Monoclinic Ag2Cu3Al from first principles

The starting structure is that of Cu (Fm-3m), with 1/6 of the Cu replaced by Al and 1/3 of the Cu replaced by Ag in one ordered arrangement.

We optimised the atoms and lattice with plane-wave r2SCAN in our DFT code, keeping the symmetry. For comparison we relaxed it with PBEsol (our DFT code) and the machine-learned potential MACE-MPA-0.

Computing times, on virtual CPUs of a shared AMD EPYC server
Method | k-points | One run
r2SCAN (our DFT code) | 8×13×6 | 1.7 min on 1 CPU
r2SCAN (VASP) | 8×13×6 | not given
PBEsol (our DFT code) | 8×13×6 | 61 s on 1 CPU
r2SCAN+SOC (our DFT code) | 8×13×6 | 2.1 min on 2 CPUs
SCAN+rVV10 (VASP) | 8×13×6 | not given
HSE06 (our DFT code) | 8×12×6 | 1.9 min on 8 CPUs
HSE12 (our DFT code) | 8×12×6 | 2 min on 8 CPUs
MACE-MPA-0 | n/a | under 1 s on 1 CPU
One run is the wall time to compute the 6-atom cell from scratch, at fixed geometry with those k-points, plus any analysis of its bands, orbitals and charges, which differs between methods.

The density of states is a broadened average over interpolated bands, and can be 20% or more from the value at the Fermi level itself.

The crystal is monoclinic (P2/m). Its primitive cell in JSON:
{"lattice_angstrom": [[4.493, 0.0, 0.3735], [0.0, 2.8072, 0.0], [0.5281, 0.0, 6.6696]], "species": ["Al", "Cu", "Cu", "Cu", "Ag", "Ag"], "fractional": [[0.0, 0.5, 0.5], [0.7875, 0.0, 0.8006], [0.2125, 0.0, 0.1994], [0.5, 0.0, 0.5], [0.2793, 0.5, 0.8498], [0.7207, 0.5, 0.1502]]}

Property | r2SCAN | PBEsol | MACE-MPA-0
Formation energy (eV/atom) | −0.016 | −0.037 | −0.024
Volume per atom (Å³) | 13.93 | 13.67 | 14.43
Bulk modulus (GPa) | n/a | 137 | 105
Density of states at E_F (states/eV per atom) | 0.26 | 0.28 | n/a
Shear modulus (GPa) | n/a | 44 | 33
Debye temperature from elasticity (K) | n/a | 315 | 273

It has no band gap in r2SCAN. It has none in HSE06 or HSE12 either. The force field EAM has no result, as it relaxes the parent to another structure.

At 0 K, PBEsol finds no imaginary vibration at the zone centre.